Relaxed structures: HfS2

The amount of Ge in HfS2 was varied, by putting it in place of one S atom in cells of 54, 27 and 12 atoms. In each cell the atoms and the lattice relaxed.

HfS2 (P-3m1), relaxed in HSE06+D3(BJ) (our DFT code):
{"group": "P-3m1", "cell": {"a": 3.598, "c": 5.682}, "sites": [["Hf", "1a", 0, 0, 0], ["S", "2d", "1/3", "2/3", 0.254]]}

Ge substituting for S in HfS2 (P-3m1), 5.56% Ge, spin-polarized, relaxed in r2SCAN+D3(BJ) (our DFT code) (doubtful):
{"group": "R3m", "cell": {"a": 10.879, "c": 17.47}, "sites": [["Ge", "3a", 0, 0, 0.9911], ["Hf", "9b", 0.1089, 0.5545, 0.5521], ["Hf", "9b", 0.1102, 0.5551, 0.8903], ["Hf", "9b", 0.111, 0.222, 0.555], ["S", "3a", 0, 0, 0.305], ["S", "3a", 0, 0, 0.6372], ["S", "9b", 0.2189, 0.1095, 0.1386], ["S", "9b", 0.2218, 0.4435, 0.4723], ["S", "9b", 0.2218, 0.4435, 0.1398], ["S", "18c", 0.0014, 0.3347, 0.6371]]}

Ge substituting for S in HfS2 (P-3m1), 5.56% Ge, spin-polarized, relaxed in rVV10 (our DFT code):
{"group": "R3m", "cell": {"a": 10.996, "c": 17.403}, "sites": [["Ge", "3a", 0, 0, 0.9919], ["Hf", "9b", 0.1084, 0.5542, 0.5516], ["Hf", "9b", 0.1099, 0.555, 0.8908], ["Hf", "9b", 0.1109, 0.2218, 0.555], ["S", "3a", 0, 0, 0.3066], ["S", "3a", 0, 0, 0.6387], ["S", "9b", 0.2181, 0.1091, 0.1371], ["S", "9b", 0.2217, 0.4434, 0.1385], ["S", "9b", 0.2218, 0.4435, 0.4709], ["S", "18c", 0.0016, 0.3348, 0.6386]]}

Ge substituting for S in HfS2 (P-3m1), 5.56% Ge, spin-polarized, relaxed in LDA (VASP) (doubtful):
{"group": "R3m", "cell": {"a": 10.636, "c": 16.761}, "sites": [["Ge", "3a", 0, 0, 0.9936], ["Hf", "9b", 0.107, 0.5535, 0.551], ["Hf", "9b", 0.1101, 0.5551, 0.8915], ["Hf", "9b", 0.1108, 0.2217, 0.555], ["S", "3a", 0, 0, 0.3103], ["S", "3a", 0, 0, 0.6416], ["S", "9b", 0.2157, 0.1078, 0.1337], ["S", "9b", 0.2213, 0.4427, 0.1359], ["S", "9b", 0.2216, 0.4431, 0.468], ["S", "18c", 0.0028, 0.336, 0.6415]]}

Ge substituting for S in HfS2 (P-3m1), 5.56% Ge, spin-polarized, relaxed in BEEF-vdW (VASP):
{"group": "R3m", "cell": {"a": 10.927, "c": 18.807}, "sites": [["Ge", "3a", 0, 0, 0.99], ["Hf", "9b", 0.1102, 0.5551, 0.5516], ["Hf", "9b", 0.1104, 0.5552, 0.8899], ["Hf", "9b", 0.1111, 0.2221, 0.5549], ["S", "3a", 0, 0, 0.2997], ["S", "3a", 0, 0, 0.6319], ["S", "9b", 0.2199, 0.1099, 0.1444], ["S", "9b", 0.2213, 0.4427, 0.4768], ["S", "9b", 0.2217, 0.4434, 0.145], ["S", "18c", 0.0024, 0.3357, 0.6318]]}

Ge substituting for S in HfS2 (P-3m1), 12.5% Ge, relaxed in r2SCAN+D3(BJ) (our DFT code):
12
Lattice="-3.6155 -0.1848 -5.7384 3.6155 -0.1848 -5.7384 3.6155 -6.2965 -0.2008" pbc="T T T"
S 1.858 -5.348 -7.381
S 5.373 -5.348 -7.381
S 3.616 -2.286 -7.293
S 0 -2.244 -7.212
Hf 1.833 -3.306 -5.852
Hf 5.398 -3.306 -5.852
Hf 0 -0.187 -5.688
S 3.616 -4.425 -4.424
S -1.838 -1.25 -4.365
S 1.838 -1.25 -4.365
Ge 0 -4.541 -4.178
Hf 0 -0.024 -0.136

Ge substituting for S in HfS2 (P-3m1), 12.5% Ge, relaxed in rVV10 (our DFT code):
12
Lattice="-3.6374 -0.0976 -5.8148 3.6374 -0.0976 -5.8148 3.6374 -6.3228 -0.107" pbc="T T T"
S 1.867 -5.316 -7.41
S 5.408 -5.316 -7.41
S 3.637 -2.225 -7.386
S 0 -2.17 -7.306
Hf 1.833 -3.239 -5.903
Hf 0 -0.098 -5.756
S 3.637 -4.328 -4.41
S -1.853 -1.156 -4.393
S 1.853 -1.156 -4.393
Ge 0 -4.423 -4.091
Hf 1.805 -3.142 -0.089
Hf 0 -0.022 -0.135

Ge substituting for S in HfS2 (P-3m1), 12.5% Ge, relaxed in LDA (VASP):
12
Lattice="-3.496 -0.0965 -5.5921 3.496 -0.0965 -5.5921 3.496 -6.0789 -0.1058" pbc="T T T"
Ge 3.496 -4.402 -9.425
S 1.826 -5.093 -7.209
S 5.166 -5.093 -7.209
S 3.496 -2.164 -7.169
S 0 -2.09 -7.08
Hf 1.765 -3.112 -5.663
Hf 0 -0.1 -5.536
S 3.496 -4.162 -4.177
S -1.801 -1.101 -4.168
S 1.801 -1.101 -4.168
Hf 0 -0.024 -0.168
Hf 1.731 -3.016 -0.071

Ge substituting for S in HfS2 (P-3m1), 12.5% Ge, relaxed in BEEF-vdW (VASP):
12
Lattice="-3.6212 -0.1085 -6.1083 3.6212 -0.1085 -6.1083 3.6212 -6.2793 -0.1306" pbc="T T T"
S 1.842 -5.295 -7.709
S 5.401 -5.295 -7.709
S 3.621 -2.2 -7.681
S 0 -2.159 -7.608
Hf 3.621 -6.385 -6.201
Hf 1.827 -3.23 -6.222
S 3.621 -4.317 -4.736
S -1.831 -1.173 -4.694
S 1.831 -1.173 -4.694
Ge 0 -4.39 -4.388
Hf 1.794 -3.121 -0.113
Hf 0 -0.021 -0.111

Ge substituting for S in HfS2 (P-3m1), 12.5% Ge, relaxed in HSE06+D3(BJ) (VASP):
12
Lattice="-3.5284 -0.13 -5.547 3.5284 -0.13 -5.547 3.5284 -6.1528 -0.1386" pbc="T T T"
Ge 3.528 -4.547 -9.405
S 1.846 -5.175 -7.175
S 5.211 -5.175 -7.175
S 3.528 -2.217 -7.1
S 0 -2.138 -7.023
Hf 1.775 -3.184 -5.629
Hf 0 -0.129 -5.481
S 3.528 -4.253 -4.167
S -1.813 -1.153 -4.151
S 1.813 -1.153 -4.151
Hf 0 -0.016 -0.173
Hf 1.754 -3.054 -0.082
